Relaxed structures: HfTiS4

Biaxial strain was applied to HfTiS4 in the (0001) plane. Positive strain is tensile. The atoms and the rest of the lattice relaxed, so that the only stress is the imposed one.

HfTiS4 (P-3m1), relaxed in rev-vdW-DF2 (Quantum ESPRESSO):
{"group": "P-3m1", "cell": {"a": 3.523, "c": 11.52}, "sites": [["Hf", "1a", 0, 0, 0], ["S", "2d", "1/3", "2/3", 0.1302], ["S", "2d", "1/3", "2/3", 0.6188], ["Ti", "1b", 0, 0, 0.5]]}

HfTiS4 (P-3m1), relaxed in SCAN+rVV10 (VASP):
{"group": "P-3m1", "cell": {"a": 3.524, "c": 11.594}, "sites": [["Hf", "1a", 0, 0, 0], ["S", "2d", "1/3", "2/3", 0.1268], ["S", "2d", "1/3", "2/3", 0.6167], ["Ti", "1b", 0, 0, 0.5]]}

HfTiS4 (P-3m1), +1.2% biaxial strain in the (0001) plane, relaxed in r2SCAN+D3(BJ) (VASP):
{"group": "P-3m1", "cell": {"a": 3.565, "c": 11.473}, "sites": [["Hf", "1a", 0, 0, 0], ["S", "2d", "1/3", "2/3", 0.127], ["S", "2d", "1/3", "2/3", 0.6167], ["Ti", "1b", 0, 0, 0.5]]}

HfTiS4 (P-3m1), +1.2% biaxial strain in the (0001) plane, relaxed in rev-vdW-DF2 (Quantum ESPRESSO):
{"group": "P-3m1", "cell": {"a": 3.565, "c": 11.464}, "sites": [["Hf", "1a", 0, 0, 0], ["S", "2d", "1/3", "2/3", 0.1292], ["S", "2d", "1/3", "2/3", 0.6178], ["Ti", "1b", 0, 0, 0.5]]}

HfTiS4 (P-3m1), +1.2% biaxial strain in the (0001) plane, relaxed in r2SCAN+rVV10 (VASP):
{"group": "P-3m1", "cell": {"a": 3.571, "c": 11.522}, "sites": [["Hf", "1a", 0, 0, 0], ["S", "2d", "1/3", "2/3", 0.1266], ["S", "2d", "1/3", "2/3", 0.6164], ["Ti", "1b", 0, 0, 0.5]]}

HfTiS4 (P-3m1), +1.2% biaxial strain in the (0001) plane, relaxed in SCAN+rVV10 (VASP):
{"group": "P-3m1", "cell": {"a": 3.567, "c": 11.594}, "sites": [["Hf", "1a", 0, 0, 0], ["S", "2d", "1/3", "2/3", 0.125], ["S", "2d", "1/3", "2/3", 0.6152], ["Ti", "1b", 0, 0, 0.5]]}

HfTiS4 (P-3m1), +2.4% biaxial strain in the (0001) plane, relaxed in r2SCAN+D3(BJ) (VASP):
{"group": "P-3m1", "cell": {"a": 3.608, "c": 11.409}, "sites": [["Hf", "1a", 0, 0, 0], ["S", "2d", "1/3", "2/3", 0.1261], ["S", "2d", "1/3", "2/3", 0.6157], ["Ti", "1b", 0, 0, 0.5]]}

HfTiS4 (P-3m1), +2.4% biaxial strain in the (0001) plane, relaxed in rev-vdW-DF2 (Quantum ESPRESSO):
{"group": "P-3m1", "cell": {"a": 3.607, "c": 11.4}, "sites": [["Hf", "1a", 0, 0, 0], ["S", "2d", "1/3", "2/3", 0.1282], ["S", "2d", "1/3", "2/3", 0.6168], ["Ti", "1b", 0, 0, 0.5]]}

HfTiS4 (P-3m1), +2.4% biaxial strain in the (0001) plane, relaxed in r2SCAN+rVV10 (VASP):
{"group": "P-3m1", "cell": {"a": 3.613, "c": 11.449}, "sites": [["Hf", "1a", 0, 0, 0], ["S", "2d", "1/3", "2/3", 0.1258], ["S", "2d", "1/3", "2/3", 0.6155], ["Ti", "1b", 0, 0, 0.5]]}

HfTiS4 (P-3m1), +2.4% biaxial strain in the (0001) plane, relaxed in SCAN+rVV10 (VASP):
{"group": "P-3m1", "cell": {"a": 3.609, "c": 11.519}, "sites": [["Hf", "1a", 0, 0, 0], ["S", "2d", "1/3", "2/3", 0.1242], ["S", "2d", "1/3", "2/3", 0.6145], ["Ti", "1b", 0, 0, 0.5]]}

HfTiS4 (P-3m1), +3.6% biaxial strain in the (0001) plane, relaxed in r2SCAN+D3(BJ) (VASP):
{"group": "P-3m1", "cell": {"a": 3.65, "c": 11.34}, "sites": [["Hf", "1a", 0, 0, 0], ["S", "2d", "1/3", "2/3", 0.1252], ["S", "2d", "1/3", "2/3", 0.6148], ["Ti", "1b", 0, 0, 0.5]]}

HfTiS4 (P-3m1), +3.6% biaxial strain in the (0001) plane, relaxed in rev-vdW-DF2 (Quantum ESPRESSO):
{"group": "P-3m1", "cell": {"a": 3.65, "c": 11.334}, "sites": [["Hf", "1a", 0, 0, 0], ["S", "2d", "1/3", "2/3", 0.1273], ["S", "2d", "1/3", "2/3", 0.6158], ["Ti", "1b", 0, 0, 0.5]]}

HfTiS4 (P-3m1), +3.6% biaxial strain in the (0001) plane, relaxed in r2SCAN+rVV10 (VASP):
{"group": "P-3m1", "cell": {"a": 3.656, "c": 11.375}, "sites": [["Hf", "1a", 0, 0, 0], ["S", "2d", "1/3", "2/3", 0.1249], ["S", "2d", "1/3", "2/3", 0.6146], ["Ti", "1b", 0, 0, 0.5]]}

HfTiS4 (P-3m1), +3.6% biaxial strain in the (0001) plane, relaxed in SCAN+rVV10 (VASP):
{"group": "P-3m1", "cell": {"a": 3.651, "c": 11.453}, "sites": [["Hf", "1a", 0, 0, 0], ["S", "2d", "1/3", "2/3", 0.1232], ["S", "2d", "1/3", "2/3", 0.6136], ["Ti", "1b", 0, 0, 0.5]]}

HfTiS4 (P-3m1), +3.6% biaxial strain in the (0001) plane, other dimensions held, relaxed in r2SCAN+D3(BJ) (VASP):
{"group": "P-3m1", "cell": {"a": 3.65, "c": 11.534}, "sites": [["Hf", "1a", 0, 0, 0], ["S", "2d", "1/3", "2/3", 0.1233], ["S", "2d", "1/3", "2/3", 0.6131], ["Ti", "1b", 0, 0, 0.5]]}

HfTiS4 (P-3m1), +3.6% biaxial strain in the (0001) plane, other dimensions held, relaxed in rev-vdW-DF2 (Quantum ESPRESSO):
{"group": "P-3m1", "cell": {"a": 3.65, "c": 11.519}, "sites": [["Hf", "1a", 0, 0, 0], ["S", "2d", "1/3", "2/3", 0.1254], ["S", "2d", "1/3", "2/3", 0.6142], ["Ti", "1b", 0, 0, 0.5]]}

HfTiS4 (P-3m1), +3.6% biaxial strain in the (0001) plane, other dimensions held, relaxed in r2SCAN+rVV10 (VASP):
{"group": "P-3m1", "cell": {"a": 3.656, "c": 11.589}, "sites": [["Hf", "1a", 0, 0, 0], ["S", "2d", "1/3", "2/3", 0.1228], ["S", "2d", "1/3", "2/3", 0.6127], ["Ti", "1b", 0, 0, 0.5]]}

HfTiS4 (P-3m1), +3.6% biaxial strain in the (0001) plane, other dimensions held, relaxed in SCAN+rVV10 (VASP):
{"group": "P-3m1", "cell": {"a": 3.651, "c": 11.596}, "sites": [["Hf", "1a", 0, 0, 0], ["S", "2d", "1/3", "2/3", 0.122], ["S", "2d", "1/3", "2/3", 0.6127], ["Ti", "1b", 0, 0, 0.5]]}
